Relaxed structures: In2GeTe

Films of In2GeTe with (110) faces were cut to different thicknesses. Each has the bulk's composition, and bare surfaces. The in-plane lattice was held at the bulk's, and all atoms relaxed.

In2GeTe (I-42d), relaxed in r2SCAN+D3(BJ)-ATM+SOC:
{"group": "I-42d", "cell": {"a": 6.366, "c": 12.761}, "sites": [["Ge", "4a", 0, 0, 0], ["In", "8d", 0.2058, 0.75, 0.125], ["Te", "4b", 0, 0, 0.5]]}

The (110) surface of In2GeTe (I-42d), 4.5 Å film, relaxed in HSE06:
8
Lattice="7.8537 -0.0208 0 -2.6335 7.399 0 0 0 15.632" pbc="T T F"
Ge 2.568 3.89 6.173
Te 7.571 0.093 6.667
In 0.417 2.827 7.269
In 2.507 6.091 7.672
In 3.823 2.391 7.96
In -0.9 6.526 8.363
Te 6.254 3.793 8.965
Ge 3.885 0.191 9.459

The (110) surface of In2GeTe (I-42d), 4.5 Å film, relaxed in PBEsol:
8
Lattice="7.8077 -0.0163 0 -2.614 7.3571 0 0 0 15.632" pbc="T T F"
Ge 2.555 3.88 6.173
Te 7.515 0.092 6.668
In 0.427 2.809 7.28
In 2.495 6.057 7.685
In 3.802 2.379 7.947
In -0.88 6.488 8.352
Te 6.208 3.77 8.964
Ge 3.862 0.202 9.459

The (110) surface of In2GeTe (I-42d), 4.5 Å film, relaxed in r2SCAN:
8
Lattice="7.8426 -0.0098 0 -2.6195 7.3922 0 0 0 15.632" pbc="T T F"
Ge 2.566 3.893 6.188
Te 7.558 0.104 6.653
In 0.425 2.826 7.274
In 2.513 6.091 7.673
In 3.823 2.395 7.959
In -0.885 6.522 8.358
Te 6.248 3.8 8.979
Ge 3.875 0.197 9.444

The (110) surface of In2GeTe (I-42d), 6.8 Å film, relaxed in HSE06:
12
Lattice="7.8537 -0.0208 0 -2.6335 7.399 0 0 0 17.8838" pbc="T T F"
Ge 2.77 3.733 6.049
Te 5.065 7.317 6.839
In 0.497 2.704 6.981
In 2.359 6.087 7.209
In 3.637 2.793 8.476
Ge 3.677 0.167 8.942
Te 6.413 3.766 8.942
In -1.447 6.729 9.408
In 2.875 6.817 10.675
In 0.226 2.32 10.903
Te 2.616 3.856 11.044
Ge 5.232 7.213 11.835

The (110) surface of In2GeTe (I-42d), 6.8 Å film, relaxed in PBEsol:
12
Lattice="7.8077 -0.0163 0 -2.614 7.3571 0 0 0 17.8838" pbc="T T F"
Ge 2.758 3.715 6.043
Te 5.036 7.266 6.87
In 0.514 2.691 7.015
In 2.348 6.042 7.237
In 3.607 2.79 8.46
Ge 3.644 0.176 8.942
Te 6.367 3.757 8.942
In -1.448 6.697 9.424
In 2.874 6.787 10.646
In 0.23 2.29 10.869
Te 2.615 3.844 11.014
Ge 5.205 7.174 11.841

The (110) surface of In2GeTe (I-42d), 6.8 Å film, relaxed in r2SCAN:
12
Lattice="7.8426 -0.0098 0 -2.6195 7.3922 0 0 0 17.8838" pbc="T T F"
Ge 2.772 3.736 6.069
Te 5.074 7.323 6.81
In 0.507 2.708 6.98
In 2.374 6.095 7.207
In 3.623 2.795 8.49
Ge 3.674 0.17 8.942
Te 6.404 3.777 8.942
In -1.438 6.736 9.394
In 2.877 6.807 10.677
In 0.226 2.312 10.904
Te 2.618 3.852 11.074
Ge 5.235 7.217 11.815

The (110) surface of In2GeTe (I-42d), 9.0 Å film, relaxed in HSE06:
16
Lattice="7.8537 -0.0208 0 -2.6335 7.399 0 0 0 20.1357" pbc="T T F"
Ge 2.805 3.698 6.166
Te 7.71 -0.002 6.585
In 0.516 2.748 7.132
In 2.536 6.085 7.292
In 3.753 2.68 8.49
Ge 3.758 0.084 8.979
Te 6.452 3.763 9.024
In -1.407 6.747 9.036
Te 2.525 3.773 11.111
In 2.52 6.737 11.099
Ge 7.685 0.073 11.157
In -0.173 2.691 11.646
In -1.391 6.095 12.843
In 4.443 2.737 13.004
Te 3.783 0.008 13.55
Ge -1.122 3.709 13.969

The (110) surface of In2GeTe (I-42d), 9.0 Å film, relaxed in PBEsol:
16
Lattice="7.8077 -0.0163 0 -2.614 7.3571 0 0 0 20.1357" pbc="T T F"
Ge 2.818 3.679 6.205
Te 7.649 -0.008 6.586
In 0.549 2.715 7.167
In 2.521 6.049 7.338
In 3.724 2.686 8.538
Ge 3.716 0.095 8.995
Te 6.424 3.751 9.029
In -1.416 6.71 9.034
Ge 7.62 0.087 11.141
Te 2.52 3.759 11.106
In 2.487 6.702 11.102
In -0.18 2.694 11.597
In -1.383 6.057 12.798
In 4.453 2.706 12.968
Te 3.745 0 13.549
Ge -1.085 3.687 13.931

The (110) surface of In2GeTe (I-42d), 9.0 Å film, relaxed in r2SCAN:
16
Lattice="7.8426 -0.0098 0 -2.6195 7.3922 0 0 0 20.1357" pbc="T T F"
Ge 2.809 3.701 6.18
Te 7.701 0.005 6.575
In 0.529 2.744 7.127
In 2.541 6.085 7.294
In 3.741 2.684 8.499
Ge 3.752 0.091 8.976
Te 6.446 3.771 9.02
In -1.395 6.749 9.042
Te 2.525 3.776 11.116
In 2.526 6.744 11.094
Ge 7.673 0.086 11.16
In -0.18 2.689 11.637
In -1.381 6.09 12.841
In 4.451 2.739 13.009
Te 3.78 0.009 13.56
Ge -1.113 3.705 13.955

The (110) surface of In2GeTe (I-42d), 9.0 Å film, relaxed in r2SCAN+D3(BJ)-ATM+SOC:
16
Lattice="7.8081 -0.0092 0 -2.6074 7.3599 0 0 0 20.1357" pbc="T T F"
Ge 2.804 3.684 6.181
Te 7.667 0.001 6.577
In 0.531 2.733 7.133
In 2.524 6.056 7.302
In 3.727 2.676 8.5
Ge 3.731 0.092 8.979
Te 6.422 3.755 9.029
In -1.395 6.721 9.045
Te 2.518 3.76 11.107
In 2.509 6.717 11.091
Ge 7.635 0.088 11.157
In -0.177 2.68 11.636
In -1.38 6.061 12.834
In 4.435 2.728 13.003
Te 3.763 0.005 13.558
Ge -1.1 3.689 13.955
